Relaxed structures: V6CrGe

One point defect at a time was put into V6CrGe: Cr vacancy; H interstitial. The perfect cell has 32 atoms. Its lattice was held, and the atoms relaxed.

A neutral Cr vacancy in V6CrGe (Pm-3), 32-atom cell, relaxed in r2SCAN:
{"group": "Im-3", "cell": {"a": 9.409}, "sites": [["Cr", "6b", 0, 0, 0.5], ["Ge", "8c", 0.25, 0.25, 0.25], ["V", "24g", 0, 0.1183, 0.255], ["V", "24g", 0, 0.3757, 0.2538]]}

A neutral Cr vacancy in V6CrGe (Pm-3), 32-atom cell, relaxed in PBEsol:
{"group": "Im-3", "cell": {"a": 9.347}, "sites": [["Cr", "6b", 0, 0, 0.5], ["Ge", "8c", 0.25, 0.25, 0.25], ["V", "24g", 0, 0.1182, 0.2543], ["V", "24g", 0, 0.3761, 0.2533]]}

A neutral H interstitial in V6CrGe (Pm-3), 32-atom cell, relaxed in r2SCAN:
{"group": "R3", "cell": {"a": 13.306, "c": 8.148}, "sites": [["Cr", "3a", 0, 0, 0.4917], ["Cr", "9b", 0.1667, 0.3337, 0.8365], ["Ge", "3a", 0, 0, 0.0062], ["Ge", "9b", 0.1666, 0.8333, 0.3363], ["H", "3a", 0, 0, 0.6971], ["V", "9b", 0.0025, 0.6264, 0.7504], ["V", "9b", 0.0036, 0.1299, 0.7526], ["V", "9b", 0.0404, 0.2099, 0.0835], ["V", "9b", 0.0427, 0.3356, 0.5893], ["V", "9b", 0.0431, 0.835, 0.5884], ["V", "9b", 0.1271, 0.124, 0.2557], ["V", "9b", 0.1635, 0.707, 0.5894], ["V", "9b", 0.169, 0.459, 0.0832]]}

A neutral H interstitial in V6CrGe (Pm-3), 32-atom cell, relaxed in PBEsol:
{"group": "R3", "cell": {"a": 13.219, "c": 8.095}, "sites": [["Cr", "3a", 0, 0, 0.4917], ["Cr", "9b", 0.1668, 0.3338, 0.8364], ["Ge", "3a", 0, 0, 0.0056], ["Ge", "9b", 0.0001, 0.5001, 0.003], ["H", "3a", 0, 0, 0.698], ["V", "9b", 0.0025, 0.6263, 0.7502], ["V", "9b", 0.0038, 0.1302, 0.7528], ["V", "9b", 0.0403, 0.21, 0.0834], ["V", "9b", 0.0428, 0.3357, 0.5896], ["V", "9b", 0.0431, 0.8353, 0.5886], ["V", "9b", 0.1271, 0.1239, 0.2555], ["V", "9b", 0.1632, 0.7069, 0.5895], ["V", "9b", 0.1692, 0.4592, 0.0831]]}
